Relaxed structures: TiN

In TiN, one Ti atom in 16 was replaced by Zr, Mo or W. All runs used one cell of 32 atoms, in which the atoms and the lattice relaxed.

Zr substituting for Ti in TiN (Fm-3m), 1 in 16, relaxed in LDA (VASP):
{"group": "Im-3m", "cell": {"a": 8.407}, "sites": [["N", "8c", 0.25, 0.25, 0.25], ["N", "12d", 0, 0.25, 0.5], ["N", "12e", 0, 0, 0.2569], ["Ti", "6b", 0, 0, 0.5], ["Ti", "24h", 0, 0.2528, 0.2528], ["Zr", "2a", 0, 0, 0]]}

Mo substituting for Ti in TiN (Fm-3m), 1 in 16, relaxed in LDA (VASP):
{"group": "Im-3m", "cell": {"a": 8.364}, "sites": [["Mo", "2a", 0, 0, 0], ["N", "8c", 0.25, 0.25, 0.25], ["N", "12d", 0, 0.25, 0.5], ["N", "12e", 0, 0, 0.2549], ["Ti", "6b", 0, 0, 0.5], ["Ti", "24h", 0, 0.2502, 0.2502]]}

W substituting for Ti in TiN (Fm-3m), 1 in 16, relaxed in LDA (VASP):
{"group": "Im-3m", "cell": {"a": 8.366}, "sites": [["N", "8c", 0.25, 0.25, 0.25], ["N", "12d", 0, 0.25, 0.5], ["N", "12e", 0, 0, 0.2534], ["Ti", "6b", 0, 0, 0.5], ["Ti", "24h", 0, 0.251, 0.251], ["W", "2a", 0, 0, 0]]}
